Relaxed structures: Pb2ZrSnO6

In Pb2ZrSnO6, every Pb atom was replaced by Ge or Sr. Each began in the structure of Pb2ZrSnO6, and the atoms and the lattice relaxed within its symmetry.

Pb2ZrSnO6 (P4/mmm), unstable to distortion according to a learned potential, relaxed in HSE06 (VASP):
{"group": "P4/mmm", "cell": {"a": 4.125, "c": 8.175}, "sites": [["O", "2e", 0, 0.5, 0.5], ["O", "2f", 0, 0.5, 0], ["O", "2h", 0.5, 0.5, 0.2461], ["Pb", "2g", 0, 0, 0.2452], ["Sn", "1c", 0.5, 0.5, 0], ["Zr", "1d", 0.5, 0.5, 0.5]]}

Pb2ZrSnO6 (P4/mmm), unstable to distortion according to a learned potential, relaxed in LDA (GPAW):
{"group": "P4/mmm", "cell": {"a": 4.074, "c": 8.061}, "sites": [["O", "2e", 0, 0.5, 0.5], ["O", "2f", 0, 0.5, 0], ["O", "2h", 0.5, 0.5, 0.2467], ["Pb", "2g", 0, 0, 0.2463], ["Sn", "1c", 0.5, 0.5, 0], ["Zr", "1d", 0.5, 0.5, 0.5]]}

Pb2ZrSnO6 (P4/mmm), unstable to distortion according to a learned potential, relaxed in LAK (VASP):
{"group": "P4/mmm", "cell": {"a": 4.171, "c": 8.276}, "sites": [["O", "2e", 0, 0.5, 0.5], ["O", "2f", 0, 0.5, 0], ["O", "2h", 0.5, 0.5, 0.2456], ["Pb", "2g", 0, 0, 0.2452], ["Sn", "1c", 0.5, 0.5, 0], ["Zr", "1d", 0.5, 0.5, 0.5]]}

Pb2ZrSnO6 (P4/mmm), unstable to distortion according to a learned potential, relaxed in WC (SIESTA):
{"group": "P4/mmm", "cell": {"a": 4.142, "c": 8.201}, "sites": [["O", "2e", 0, 0.5, 0.5], ["O", "2f", 0, 0.5, 0], ["O", "2h", 0.5, 0.5, 0.2482], ["Pb", "2g", 0, 0, 0.2469], ["Sn", "1c", 0.5, 0.5, 0], ["Zr", "1d", 0.5, 0.5, 0.5]]}

Ge2ZrSnO6 (P4/mmm), unstable to distortion according to a learned potential, relaxed in HSE06 (VASP):
{"group": "P4/mmm", "cell": {"a": 4.064, "c": 8.053}, "sites": [["Ge", "2g", 0, 0, 0.2435], ["O", "2e", 0, 0.5, 0.5], ["O", "2f", 0, 0.5, 0], ["O", "2h", 0.5, 0.5, 0.2456], ["Sn", "1c", 0.5, 0.5, 0], ["Zr", "1d", 0.5, 0.5, 0.5]]}

Ge2ZrSnO6 (P4/mmm), unstable to distortion according to a learned potential, relaxed in PBEsol (VASP):
{"group": "P4/mmm", "cell": {"a": 4.066, "c": 8.047}, "sites": [["Ge", "2g", 0, 0, 0.2446], ["O", "2e", 0, 0.5, 0.5], ["O", "2f", 0, 0.5, 0], ["O", "2h", 0.5, 0.5, 0.2463], ["Sn", "1c", 0.5, 0.5, 0], ["Zr", "1d", 0.5, 0.5, 0.5]]}

Ge2ZrSnO6 (P4/mmm), unstable to distortion according to a learned potential, relaxed in r2SCAN (VASP):
{"group": "P4/mmm", "cell": {"a": 4.077, "c": 8.081}, "sites": [["Ge", "2g", 0, 0, 0.244], ["O", "2e", 0, 0.5, 0.5], ["O", "2f", 0, 0.5, 0], ["O", "2h", 0.5, 0.5, 0.2456], ["Sn", "1c", 0.5, 0.5, 0], ["Zr", "1d", 0.5, 0.5, 0.5]]}

Ge2ZrSnO6 (P4/mmm), unstable to distortion according to a learned potential, relaxed in LDA (GPAW):
{"group": "P4/mmm", "cell": {"a": 4.016, "c": 7.946}, "sites": [["Ge", "2g", 0, 0, 0.245], ["O", "2e", 0, 0.5, 0.5], ["O", "2f", 0, 0.5, 0], ["O", "2h", 0.5, 0.5, 0.2463], ["Sn", "1c", 0.5, 0.5, 0], ["Zr", "1d", 0.5, 0.5, 0.5]]}

Ge2ZrSnO6 (P4/mmm), unstable to distortion according to a learned potential, relaxed in LAK (VASP):
{"group": "P4/mmm", "cell": {"a": 4.115, "c": 8.167}, "sites": [["Ge", "2g", 0, 0, 0.2436], ["O", "2e", 0, 0.5, 0.5], ["O", "2f", 0, 0.5, 0], ["O", "2h", 0.5, 0.5, 0.2452], ["Sn", "1c", 0.5, 0.5, 0], ["Zr", "1d", 0.5, 0.5, 0.5]]}

Ge2ZrSnO6 (P4/mmm), unstable to distortion according to a learned potential, relaxed in WC (SIESTA):
{"group": "P4/mmm", "cell": {"a": 4.084, "c": 8.081}, "sites": [["Ge", "2g", 0, 0, 0.2455], ["O", "2e", 0, 0.5, 0.5], ["O", "2f", 0, 0.5, 0], ["O", "2h", 0.5, 0.5, 0.2476], ["Sn", "1c", 0.5, 0.5, 0], ["Zr", "1d", 0.5, 0.5, 0.5]]}

Sr2ZrSnO6 (P4/mmm), unstable to distortion according to a learned potential, relaxed in HSE06 (VASP):
{"group": "P4/mmm", "cell": {"a": 4.111, "c": 8.16}, "sites": [["O", "2e", 0, 0.5, 0.5], ["O", "2f", 0, 0.5, 0], ["O", "2h", 0.5, 0.5, 0.2466], ["Sn", "1c", 0.5, 0.5, 0], ["Sr", "2g", 0, 0, 0.245], ["Zr", "1d", 0.5, 0.5, 0.5]]}

Sr2ZrSnO6 (P4/mmm), unstable to distortion according to a learned potential, relaxed in WC (SIESTA):
{"group": "P4/mmm", "cell": {"a": 4.122, "c": 8.181}, "sites": [["O", "2e", 0, 0.5, 0.5], ["O", "2f", 0, 0.5, 0], ["O", "2h", 0.5, 0.5, 0.2484], ["Sn", "1c", 0.5, 0.5, 0], ["Sr", "2g", 0, 0, 0.2455], ["Zr", "1d", 0.5, 0.5, 0.5]]}
